Computed properties of Ti8MoWRh6 (I4/mmm)

Ti8MoWRh6 was derived from Ti4MoRu3 (P4/mmm) by replacing Ru by Rh, then replacing 50% of the Mo by W in an ordered pattern.

Method
We optimised the atoms and lattice with plane-wave r2SCAN in VASP, keeping the symmetry. For comparison we relaxed it with PBEsol (VASP) and the machine-learned potential PET-MAD-S 1.6.

Computing times, on virtual CPUs of a shared Intel Xeon server
Method | k-points | One run
r2SCAN (VASP) | 7×7×7 | 4.1 min on 16 CPUs
PBEsol (VASP) | 7×7×7 | 4 min on 8 CPUs
TM (VASP) | 7×7×7 | 8.6 min on 8 CPUs
PET-MAD-S 1.6 | n/a | under 1 s on 1 CPU
One run is the wall time to compute the 16-atom cell from scratch, at fixed geometry with those k-points, plus any analysis of its bands, orbitals and charges, which differs between methods.

The density of states is a broadened average over interpolated bands, and can be 20% or more from the value at the Fermi level itself.

Structure
Tetragonal, I4/mmm (No. 139), with a = 4.423 Å, c = 24.594 Å
Ti 8g (0, 1/2, 0.0619), 8g (0, 1/2, 0.1878)
W 2a (0, 0, 0)
Mo 2b (0, 0, 1/2)
Rh 4e (0, 0, 0.2499), 4e (0, 0, 0.1288), 4e (0, 0, 0.3712)

Properties
Formation energy (eV/atom): r2SCAN gives −0.669, PBEsol gives −0.625, PET-MAD-S 1.6 gives −0.672
Volume per atom (Å³): r2SCAN gives 15.04, PBEsol gives 14.66, PET-MAD-S 1.6 gives 15.08
Bulk modulus (GPa): PET-MAD-S 1.6 gives 163
Density of states within 0.4 eV of E_F (states/eV per atom): r2SCAN gives 0.87, PBEsol gives 0.92

It has no band gap in r2SCAN, and the states at the Fermi level are mainly Ti d and Rh d.

Stability
At 0 K, PET-MAD-S 1.6 finds no imaginary vibration in a supercell of 64 atoms.